Relaxed structures: LaMnPtGe2

Biaxial strain was applied to LaMnPtGe2 in the (001) plane. Positive strain is tensile. The atoms and the rest of the lattice relaxed, so that the only stress is the imposed one.

LaMnPtGe2 (I-4m2), spin-polarized, relaxed in PBEsol (our DFT code):
{"group": "I-4m2", "cell": {"a": 4.21, "c": 10.534}, "sites": [["Ge", "4e", 0, 0, 0.3778], ["La", "2a", 0, 0, 0], ["Mn", "2c", 0, 0.5, 0.25], ["Pt", "2d", 0, 0.5, 0.75]]}

LaMnPtGe2 (started in I-4m2), spin-polarized, relaxed in LDA (VASP):
{"group": "P-4m2", "cell": {"a": 4.126, "c": 10.414}, "sites": [["Ge", "2g", 0, 0.5, 0.6239], ["Ge", "2g", 0, 0.5, 0.876], ["La", "2g", 0, 0.5, 0.25], ["Mn", "1b", 0.5, 0.5, 0], ["Mn", "1d", 0, 0, 0.5], ["Pt", "1a", 0, 0, 0], ["Pt", "1c", 0.5, 0.5, 0.5]]}

LaMnPtGe2 (I-4m2), spin-polarized, relaxed in r2SCAN (VASP):
{"group": "I-4m2", "cell": {"a": 4.261, "c": 10.734}, "sites": [["Ge", "4e", 0, 0, 0.3802], ["La", "2a", 0, 0, 0], ["Mn", "2c", 0, 0.5, 0.25], ["Pt", "2d", 0, 0.5, 0.75]]}

LaMnPtGe2 (I-4m2), -1% biaxial strain in the (001) plane, spin-polarized, relaxed in PBEsol (our DFT code):
{"group": "I-4m2", "cell": {"a": 4.168, "c": 10.638}, "sites": [["Ge", "4e", 0, 0, 0.3786], ["La", "2a", 0, 0, 0], ["Mn", "2c", 0, 0.5, 0.25], ["Pt", "2d", 0, 0.5, 0.75]]}

LaMnPtGe2 (I-4m2), -1% biaxial strain in the (001) plane, spin-polarized, relaxed in r2SCAN (VASP):
{"group": "P-4m2", "cell": {"a": 4.219, "c": 10.827}, "sites": [["Ge", "2g", 0, 0.5, 0.6313], ["Ge", "2g", 0, 0.5, 0.8691], ["La", "2g", 0, 0.5, 0.2499], ["Mn", "1b", 0.5, 0.5, 0], ["Mn", "1d", 0, 0, 0.5], ["Pt", "1a", 0, 0, 0], ["Pt", "1c", 0.5, 0.5, 0.5]]}

LaMnPtGe2 (I-4m2), -2% biaxial strain in the (001) plane, spin-polarized, relaxed in PBEsol (our DFT code):
{"group": "P-4m2", "cell": {"a": 4.126, "c": 10.746}, "sites": [["Ge", "2g", 0, 0.5, 0.6295], ["Ge", "2g", 0, 0.5, 0.8709], ["La", "2g", 0, 0.5, 0.2499], ["Mn", "1b", 0.5, 0.5, 0], ["Mn", "1d", 0, 0, 0.5], ["Pt", "1a", 0, 0, 0], ["Pt", "1c", 0.5, 0.5, 0.5]]}

LaMnPtGe2 (I-4m2), -2% biaxial strain in the (001) plane, spin-polarized, relaxed in r2SCAN (VASP):
{"group": "I-4m2", "cell": {"a": 4.176, "c": 10.929}, "sites": [["Ge", "4e", 0, 0, 0.382], ["La", "2a", 0, 0, 0], ["Mn", "2c", 0, 0.5, 0.25], ["Pt", "2d", 0, 0.5, 0.75]]}

LaMnPtGe2 (I-4m2), -3% biaxial strain in the (001) plane, spin-polarized, relaxed in PBEsol (our DFT code):
{"group": "P-4m2", "cell": {"a": 4.084, "c": 10.866}, "sites": [["Ge", "2g", 0, 0.5, 0.6298], ["Ge", "2g", 0, 0.5, 0.8701], ["La", "2g", 0, 0.5, 0.25], ["Mn", "1b", 0.5, 0.5, 0], ["Mn", "1d", 0, 0, 0.5], ["Pt", "1a", 0, 0, 0], ["Pt", "1c", 0.5, 0.5, 0.5]]}

LaMnPtGe2 (I-4m2), -3% biaxial strain in the (001) plane, spin-polarized, relaxed in LDA (VASP):
{"group": "I-4m2", "cell": {"a": 4.002, "c": 10.856}, "sites": [["Ge", "4e", 0, 0, 0.3768], ["La", "2a", 0, 0, 0], ["Mn", "2c", 0, 0.5, 0.25], ["Pt", "2d", 0, 0.5, 0.75]]}

LaMnPtGe2 (I-4m2), -3% biaxial strain in the (001) plane, spin-polarized, relaxed in r2SCAN (VASP):
{"group": "I-4m2", "cell": {"a": 4.134, "c": 11.039}, "sites": [["Ge", "4e", 0, 0, 0.3827], ["La", "2a", 0, 0, 0], ["Mn", "2c", 0, 0.5, 0.25], ["Pt", "2d", 0, 0.5, 0.75]]}

LaMnPtGe2 (I-4m2), -3% biaxial strain in the (001) plane, other dimensions held, spin-polarized, relaxed in PBEsol (our DFT code):
{"group": "I-4m2", "cell": {"a": 4.084, "c": 10.533}, "sites": [["Ge", "4e", 0, 0, 0.3801], ["La", "2a", 0, 0, 0], ["Mn", "2c", 0, 0.5, 0.25], ["Pt", "2d", 0, 0.5, 0.75]]}

LaMnPtGe2 (I-4m2), -3% biaxial strain in the (001) plane, other dimensions held, spin-polarized, relaxed in r2SCAN (VASP):
{"group": "P-4m2", "cell": {"a": 4.134, "c": 10.733}, "sites": [["Ge", "2g", 0, 0.5, 0.6327], ["Ge", "2g", 0, 0.5, 0.8671], ["La", "2g", 0, 0.5, 0.2501], ["Mn", "1b", 0.5, 0.5, 0], ["Mn", "1d", 0, 0, 0.5], ["Pt", "1a", 0, 0, 0], ["Pt", "1c", 0.5, 0.5, 0.5]]}
